Relaxed structures: InAl2BP4

Hydrostatic pressure was applied to InAl2BP4. The atoms and the lattice relaxed at each pressure.

InAl2BP4 (R3m), relaxed in PBEsol (Quantum ESPRESSO):
{"group": "R3m", "cell": {"a": 3.765, "c": 37.78}, "sites": [["Al", "3a", 0, 0, 0.5039], ["Al", "3a", 0, 0, 0.7525], ["B", "3a", 0, 0, 0.2454], ["In", "3a", 0, 0, 0.9946], ["P", "3a", 0, 0, 0.1934], ["P", "3a", 0, 0, 0.4417], ["P", "3a", 0, 0, 0.6908], ["P", "3a", 0, 0, 0.9277]]}

InAl2BP4 (R3m), relaxed in mBEEF (VASP):
{"group": "R3m", "cell": {"a": 3.778, "c": 37.745}, "sites": [["Al", "3a", 0, 0, 0.2473], ["Al", "3a", 0, 0, 0.4961], ["B", "3a", 0, 0, 0.7551], ["In", "3a", 0, 0, 0.005], ["P", "3a", 0, 0, 0.0721], ["P", "3a", 0, 0, 0.309], ["P", "3a", 0, 0, 0.5584], ["P", "3a", 0, 0, 0.807]]}

InAl2BP4 (R3m), relaxed in PBEsol+D3 (SIESTA):
{"group": "R3m", "cell": {"a": 3.764, "c": 37.847}, "sites": [["Al", "3a", 0, 0, 0.5038], ["Al", "3a", 0, 0, 0.7525], ["B", "3a", 0, 0, 0.2455], ["In", "3a", 0, 0, 0.9945], ["P", "3a", 0, 0, 0.1932], ["P", "3a", 0, 0, 0.4417], ["P", "3a", 0, 0, 0.6909], ["P", "3a", 0, 0, 0.9278]]}

InAl2BP4 (R3m), at 4 GPa, relaxed in PBEsol (Quantum ESPRESSO):
{"group": "R3m", "cell": {"a": 3.703, "c": 37.435}, "sites": [["Al", "3a", 0, 0, 0.2477], ["Al", "3a", 0, 0, 0.4963], ["B", "3a", 0, 0, 0.7543], ["In", "3a", 0, 0, 0.0059], ["P", "3a", 0, 0, 0.0724], ["P", "3a", 0, 0, 0.309], ["P", "3a", 0, 0, 0.5581], ["P", "3a", 0, 0, 0.8063]]}

InAl2BP4 (R3m), at 4 GPa, relaxed in r2SCAN (VASP):
{"group": "R3m", "cell": {"a": 3.725, "c": 37.453}, "sites": [["Al", "3a", 0, 0, 0.5037], ["Al", "3a", 0, 0, 0.7526], ["B", "3a", 0, 0, 0.2453], ["In", "3a", 0, 0, 0.9945], ["P", "3a", 0, 0, 0.1932], ["P", "3a", 0, 0, 0.4417], ["P", "3a", 0, 0, 0.6912], ["P", "3a", 0, 0, 0.9278]]}

InAl2BP4 (R3m), at 4 GPa, relaxed in mBEEF (VASP):
{"group": "R3m", "cell": {"a": 3.719, "c": 37.362}, "sites": [["Al", "3a", 0, 0, 0.2473], ["Al", "3a", 0, 0, 0.4963], ["B", "3a", 0, 0, 0.7548], ["In", "3a", 0, 0, 0.0054], ["P", "3a", 0, 0, 0.0723], ["P", "3a", 0, 0, 0.3088], ["P", "3a", 0, 0, 0.5583], ["P", "3a", 0, 0, 0.8069]]}

InAl2BP4 (R3m), at 4 GPa, relaxed in PBEsol+D3 (SIESTA):
{"group": "R3m", "cell": {"a": 3.703, "c": 37.503}, "sites": [["Al", "3a", 0, 0, 0.2476], ["Al", "3a", 0, 0, 0.4964], ["B", "3a", 0, 0, 0.7542], ["In", "3a", 0, 0, 0.0059], ["P", "3a", 0, 0, 0.0723], ["P", "3a", 0, 0, 0.3089], ["P", "3a", 0, 0, 0.5582], ["P", "3a", 0, 0, 0.8065]]}

InAl2BP4 (R3m), at 8 GPa, relaxed in PBEsol (Quantum ESPRESSO):
{"group": "R3m", "cell": {"a": 3.648, "c": 37.168}, "sites": [["Al", "3a", 0, 0, 0.5036], ["Al", "3a", 0, 0, 0.7522], ["B", "3a", 0, 0, 0.2459], ["In", "3a", 0, 0, 0.9936], ["P", "3a", 0, 0, 0.1939], ["P", "3a", 0, 0, 0.4421], ["P", "3a", 0, 0, 0.6912], ["P", "3a", 0, 0, 0.9275]]}

InAl2BP4 (R3m), at 8 GPa, relaxed in r2SCAN (VASP):
{"group": "R3m", "cell": {"a": 3.672, "c": 37.166}, "sites": [["Al", "3a", 0, 0, 0.2475], ["Al", "3a", 0, 0, 0.4964], ["B", "3a", 0, 0, 0.7545], ["In", "3a", 0, 0, 0.0059], ["P", "3a", 0, 0, 0.0723], ["P", "3a", 0, 0, 0.3086], ["P", "3a", 0, 0, 0.5581], ["P", "3a", 0, 0, 0.8066]]}

InAl2BP4 (R3m), at 8 GPa, relaxed in mBEEF (VASP):
{"group": "R3m", "cell": {"a": 3.666, "c": 37.078}, "sites": [["Al", "3a", 0, 0, 0.5036], ["Al", "3a", 0, 0, 0.7525], ["B", "3a", 0, 0, 0.2455], ["In", "3a", 0, 0, 0.9942], ["P", "3a", 0, 0, 0.1933], ["P", "3a", 0, 0, 0.4418], ["P", "3a", 0, 0, 0.6913], ["P", "3a", 0, 0, 0.9277]]}

InAl2BP4 (R3m), at 8 GPa, relaxed in PBEsol+D3 (SIESTA):
{"group": "R3m", "cell": {"a": 3.647, "c": 37.244}, "sites": [["Al", "3a", 0, 0, 0.5035], ["Al", "3a", 0, 0, 0.7523], ["B", "3a", 0, 0, 0.2461], ["In", "3a", 0, 0, 0.9935], ["P", "3a", 0, 0, 0.1938], ["P", "3a", 0, 0, 0.4421], ["P", "3a", 0, 0, 0.6913], ["P", "3a", 0, 0, 0.9275]]}

InAl2BP4 (R3m), at 16 GPa, relaxed in PBEsol (Quantum ESPRESSO):
{"group": "R3m", "cell": {"a": 3.545, "c": 36.871}, "sites": [["Al", "3a", 0, 0, 0.5035], ["Al", "3a", 0, 0, 0.7521], ["B", "3a", 0, 0, 0.2464], ["In", "3a", 0, 0, 0.9922], ["P", "3a", 0, 0, 0.1945], ["P", "3a", 0, 0, 0.4427], ["P", "3a", 0, 0, 0.6916], ["P", "3a", 0, 0, 0.9269]]}

InAl2BP4 (R3m), at 16 GPa, relaxed in r2SCAN (VASP):
{"group": "R3m", "cell": {"a": 3.584, "c": 36.728}, "sites": [["Al", "3a", 0, 0, 0.5034], ["Al", "3a", 0, 0, 0.7523], ["B", "3a", 0, 0, 0.246], ["In", "3a", 0, 0, 0.9934], ["P", "3a", 0, 0, 0.1938], ["P", "3a", 0, 0, 0.4422], ["P", "3a", 0, 0, 0.6916], ["P", "3a", 0, 0, 0.9275]]}

InAl2BP4 (R3m), at 16 GPa, relaxed in mBEEF (VASP):
{"group": "R3m", "cell": {"a": 3.578, "c": 36.646}, "sites": [["Al", "3a", 0, 0, 0.5035], ["Al", "3a", 0, 0, 0.7522], ["B", "3a", 0, 0, 0.246], ["In", "3a", 0, 0, 0.9933], ["P", "3a", 0, 0, 0.1938], ["P", "3a", 0, 0, 0.4422], ["P", "3a", 0, 0, 0.6915], ["P", "3a", 0, 0, 0.9274]]}

InAl2BP4 (R3m), at 16 GPa, relaxed in PBEsol+D3 (SIESTA):
{"group": "R3m", "cell": {"a": 3.546, "c": 36.934}, "sites": [["Al", "3a", 0, 0, 0.2478], ["Al", "3a", 0, 0, 0.4966], ["B", "3a", 0, 0, 0.7535], ["In", "3a", 0, 0, 0.0078], ["P", "3a", 0, 0, 0.073], ["P", "3a", 0, 0, 0.3083], ["P", "3a", 0, 0, 0.5573], ["P", "3a", 0, 0, 0.8056]]}
